Computed properties of Sc3AlGaN5 (Imm2)

Sc3AlGaN5 was derived from Sc3Al2N5 (Immm; itself made from ScN by substitution) by replacing 50% of the Al by Ga in an ordered pattern.

How was it computed?
Structure relaxed by PBE in a DFT program. Also run on that structure: the hybrid HSE06+D3(BJ)-ATM. Relaxed separately: the machine-learned potential PET-OMat-S.

Computing times, on virtual CPUs of a shared Intel Xeon (Granite Rapids) server
Method | k-points | One run
PBE | 9×9×9 | 3.5 min on 1 CPU
r2SCAN | 9×9×9 | 2.4 min on 1 CPU
HSE06+D3(BJ)-ATM | 5×5×5 | 4.3 min on 2 CPUs
PET-OMat-S | n/a | under 1 s on 1 CPU
One run is the wall time to compute the 10-atom cell from scratch, at fixed geometry with those k-points, plus any analysis of its bands, orbitals and charges, which differs between methods.

The HSE06+D3(BJ)-ATM k-mesh misses a band edge, which was reached by a step of 0.19 eV along the PBE bands.

What does the calculation predict?
Method | Band gap (eV) | Formation energy (eV/atom) | Volume per atom (Å³) | Harmonic-mean hole mass (m_e)
PBE | 0.88 | −1.315 | 10.57 | 0.44
HSE06+D3(BJ)-ATM | 1.96 | n/a | n/a | n/a
PET-OMat-S | n/a | −1.389 | 10.61 | n/a

In PBE the gap is indirect; the valence edge is mainly N p; the conduction edge is mainly Sc d.

What is known of its stability?
At 0 K, PBE finds it unstable, with imaginary vibration at the zone centre (down to 68i cm⁻¹).

Where are the atoms?
data_Sc3AlGaN5
_symmetry_space_group_name_H-M 'Imm2'
_symmetry_Int_Tables_number 44
_cell_length_a 3.091
_cell_length_b 4.459
_cell_length_c 15.343
_cell_angle_alpha 90
_cell_angle_beta 90
_cell_angle_gamma 90
loop_
_atom_site_label
_atom_site_fract_x
_atom_site_fract_y
_atom_site_fract_z
N1 0.5 0 0.2903
N2 0 0.5 0.206
N3 0.5 0 0.1071
N4 0.5 0 0.4997
N5 0 0.5 0.3977
Ga1 0 0 0.7985
Al1 0 0 0.2008
Sc1 0 0 0.0008
Sc2 0 0 0.3942
Sc3 0 0 0.6051